Orthorhombic BaCd2Al from first principles

This crystal was derived from BaZn2Al (Cmcm) by replacing Zn by Cd.

The geometry is from PBEsol (VASP, 520 eV cutoff) under symmetry constraints. Values from the machine-learned potential MACE-MPA-0 and BEEF-vdW (VASP) follow a separate relaxation.

Computing times, on virtual CPUs of a shared Intel Xeon server
Method | k-points | One run
PBEsol (VASP) | 9×9×5 | not given
BEEF-vdW (VASP) | 9×9×5 | not given
r2SCAN (GPAW) | 9×9×5 | 5.1 min on 8 CPUs
MACE-MPA-0 | n/a | under 1 s on 1 CPU
One run is the wall time to compute the 8-atom cell from scratch, at fixed geometry with those k-points, plus any analysis of its bands, orbitals and charges, which differs between methods.

The cell's proportions changed by 25% as it relaxed. BEEF-vdW is a GGA with nonlocal correlation for dispersion forces, fitted with surface chemistry in mind. The density of states is a broadened average over interpolated bands, and can be 20% or more from the value at the Fermi level itself.

The crystal is orthorhombic (Cmcm). Its primitive cell in fractional coordinates:
a, b, c = 6.275, 6.275, 7.388 Å; α, β, γ = 90°, 90°, 133.55°
Al 0.2128 0.7872 0.25
Al 0.7872 0.2128 0.75
Cd 0.6313 0.3687 0.0563
Cd 0.3687 0.6313 0.9437
Cd 0.3687 0.6313 0.5563
Cd 0.6313 0.3687 0.4437
Ba 0.9186 0.0814 0.25
Ba 0.0814 0.9186 0.75

Method | Formation energy (eV/atom) | Volume per atom (Å³) | Density of states at E_F (states/eV per atom)
PBEsol | −0.232 | 26.35 | 0.60
MACE-MPA-0 | −0.220 | 27.86 | n/a
BEEF-vdW | −0.223 | 28.83 | 0.64

It has no band gap in PBEsol. OFR2 in the program VASP has no result, as it failed a test of convergence.

At 0 K, MACE-MPA-0 finds almost no stiffness against one strain.